Relaxed structures: B2NAs

Films of B2NAs with (010) faces were cut to different thicknesses. Each has the bulk's composition, and bare surfaces. Indices refer to the conventional cell of the ordered crystal (Cm). The in-plane lattice was held at the bulk's, and all atoms relaxed.

The (010) surface of B2NAs (Cm), 4.2 Å film, relaxed in PBE (VASP):
12
Lattice="5.1536 0.0014 0 -1.2409 6.0572 0 0 0 15.7964" pbc="T T F"
As 3.091 2.493 6.516
N 0.661 0.693 6.607
B 2.057 0.724 6.678
B -0.082 1.948 7.001
B 5.08 0.352 7.898
N 0.502 2.987 7.898
B 1.785 3.566 7.898
As 1.979 5.564 7.898
B -0.082 1.948 8.795
B 2.057 0.724 9.118
N 0.661 0.693 9.189
As 3.091 2.493 9.28

The (010) surface of B2NAs (Cm), 5.6 Å film, relaxed in PBE (VASP):
16
Lattice="5.1536 0.0014 0 -1.2409 6.0572 0 0 0 17.1946" pbc="T T F"
As 3.068 2.484 6.131
B 2.125 0.809 6.667
N 0.703 0.839 6.856
B -0.213 2.036 7.001
As 2.088 5.501 7.724
B 1.804 3.361 7.821
B 0.158 0.097 8.01
N 0.285 3.016 7.957
B -0.462 3.125 9.185
N -0.336 6.045 9.238
B 2.424 0.332 9.374
As 2.708 2.472 9.47
B -0.833 5.065 10.194
N 0.083 3.867 10.339
B 1.504 3.838 10.527
As 2.447 5.512 11.063

The (010) surface of B2NAs (Cm), 7.0 Å film, relaxed in PBE (VASP):
20
Lattice="5.1536 0.0014 0 -1.2409 6.0572 0 0 0 18.5928" pbc="T T F"
As 3.091 2.478 6.101
B 2.087 0.824 6.667
N 0.667 0.834 6.888
B -0.194 2.09 7.044
B 1.906 3.369 7.733
As 2.005 5.492 7.677
B 0.042 0.092 8.001
N 0.403 3.05 7.974
N 0.716 0.043 9.296
B 2.25 0.337 9.296
As 2.891 2.513 9.296
B -0.207 2.977 9.296
B 0.042 0.092 10.592
N 0.403 3.05 10.619
B 1.906 3.369 10.86
As 2.005 5.492 10.915
B -0.194 2.09 11.549
N 0.667 0.834 11.705
B 2.087 0.824 11.925
As 3.091 2.478 12.492

The (010) surface of B2NAs (Cm), 8.4 Å film, relaxed in PBE (VASP):
24
Lattice="5.1536 0.0014 0 -1.2409 6.0572 0 0 0 19.991" pbc="T T F"
As 3.084 2.495 6.109
B 2.102 0.825 6.64
N 0.688 0.844 6.889
B -0.207 2.079 7.06
As 2.053 5.494 7.605
B 1.844 3.387 7.741
B 0.101 0.121 8.036
N 0.349 3.029 8.032
B 2.34 0.375 9.212
N 0.821 0.098 9.315
As 2.802 2.485 9.277
B -0.331 2.951 9.321
N 0.201 3.127 10.676
As 2.181 5.514 10.714
B -0.952 5.979 10.67
B 1.719 3.404 10.779
N 0.97 0.001 11.959
B -0.519 3.15 11.955
B 2.465 0.358 12.25
As 2.673 2.466 12.386
B -0.828 5.108 12.931
N 0.068 3.873 13.102
B 1.482 3.854 13.351
As 2.463 5.524 13.882
